Relaxed structures: Li4NiHg2Sn

A uniaxial stress strained Li4NiHg2Sn along [0001]. Positive strain is tensile. The atoms and the rest of the lattice relaxed, so that the only stress is the imposed one.

Li4NiHg2Sn (R3m), -0.8% uniaxial strain along [0001], relaxed in r2SCAN (VASP):
{"group": "R3m", "cell": {"a": 4.492, "c": 22.429}, "sites": [["Hg", "3a", 0, 0, 0.0149], ["Hg", "3a", 0, 0, 0.6211], ["Li", "3a", 0, 0, 0.2429], ["Li", "3a", 0, 0, 0.3687], ["Li", "3a", 0, 0, 0.7551], ["Li", "3a", 0, 0, 0.8765], ["Ni", "3a", 0, 0, 0.1316], ["Sn", "3a", 0, 0, 0.4892]]}

Li4NiHg2Sn (R3m), -0.8% uniaxial strain along [0001], relaxed in PBEsol (VASP):
{"group": "R3m", "cell": {"a": 4.466, "c": 22.23}, "sites": [["Hg", "3a", 0, 0, 0.3786], ["Hg", "3a", 0, 0, 0.9853], ["Li", "3a", 0, 0, 0.1239], ["Li", "3a", 0, 0, 0.2456], ["Li", "3a", 0, 0, 0.6314], ["Li", "3a", 0, 0, 0.7562], ["Ni", "3a", 0, 0, 0.8682], ["Sn", "3a", 0, 0, 0.5107]]}

Li4NiHg2Sn (R3m), +0.8% uniaxial strain along [0001], relaxed in r2SCAN (VASP):
{"group": "R3m", "cell": {"a": 4.478, "c": 22.791}, "sites": [["Hg", "3a", 0, 0, 0.016], ["Hg", "3a", 0, 0, 0.6211], ["Li", "3a", 0, 0, 0.2429], ["Li", "3a", 0, 0, 0.37], ["Li", "3a", 0, 0, 0.7552], ["Li", "3a", 0, 0, 0.8738], ["Ni", "3a", 0, 0, 0.1317], ["Sn", "3a", 0, 0, 0.4894]]}

Li4NiHg2Sn (R3m), +0.8% uniaxial strain along [0001], relaxed in PBEsol (VASP):
{"group": "R3m", "cell": {"a": 4.452, "c": 22.589}, "sites": [["Hg", "3a", 0, 0, 0.0153], ["Hg", "3a", 0, 0, 0.6211], ["Li", "3a", 0, 0, 0.2432], ["Li", "3a", 0, 0, 0.3695], ["Li", "3a", 0, 0, 0.7547], ["Li", "3a", 0, 0, 0.8753], ["Ni", "3a", 0, 0, 0.1315], ["Sn", "3a", 0, 0, 0.4894]]}

Li4NiHg2Sn (R3m), +1.6% uniaxial strain along [0001], relaxed in r2SCAN (VASP):
{"group": "R3m", "cell": {"a": 4.472, "c": 22.971}, "sites": [["Hg", "3a", 0, 0, 0.0163], ["Hg", "3a", 0, 0, 0.6209], ["Li", "3a", 0, 0, 0.2427], ["Li", "3a", 0, 0, 0.3704], ["Li", "3a", 0, 0, 0.7554], ["Li", "3a", 0, 0, 0.8734], ["Ni", "3a", 0, 0, 0.1315], ["Sn", "3a", 0, 0, 0.4894]]}

Li4NiHg2Sn (R3m), +1.6% uniaxial strain along [0001], relaxed in PBEsol (VASP):
{"group": "R3m", "cell": {"a": 4.445, "c": 22.768}, "sites": [["Hg", "3a", 0, 0, 0.0156], ["Hg", "3a", 0, 0, 0.6209], ["Li", "3a", 0, 0, 0.2429], ["Li", "3a", 0, 0, 0.37], ["Li", "3a", 0, 0, 0.7548], ["Li", "3a", 0, 0, 0.8749], ["Ni", "3a", 0, 0, 0.1313], ["Sn", "3a", 0, 0, 0.4895]]}

Li4NiHg2Sn (R3m), +1.6% uniaxial strain along [0001], other dimensions held, relaxed in r2SCAN (VASP):
{"group": "R3m", "cell": {"a": 4.486, "c": 22.971}, "sites": [["Hg", "3a", 0, 0, 0.0162], ["Hg", "3a", 0, 0, 0.621], ["Li", "3a", 0, 0, 0.2427], ["Li", "3a", 0, 0, 0.3701], ["Li", "3a", 0, 0, 0.7554], ["Li", "3a", 0, 0, 0.8736], ["Ni", "3a", 0, 0, 0.1316], ["Sn", "3a", 0, 0, 0.4893]]}

Li4NiHg2Sn (R3m), +1.6% uniaxial strain along [0001], other dimensions held, relaxed in PBEsol (VASP):
{"group": "R3m", "cell": {"a": 4.459, "c": 22.768}, "sites": [["Hg", "3a", 0, 0, 0.3789], ["Hg", "3a", 0, 0, 0.9844], ["Li", "3a", 0, 0, 0.1251], ["Li", "3a", 0, 0, 0.2452], ["Li", "3a", 0, 0, 0.6302], ["Li", "3a", 0, 0, 0.757], ["Ni", "3a", 0, 0, 0.8686], ["Sn", "3a", 0, 0, 0.5106]]}
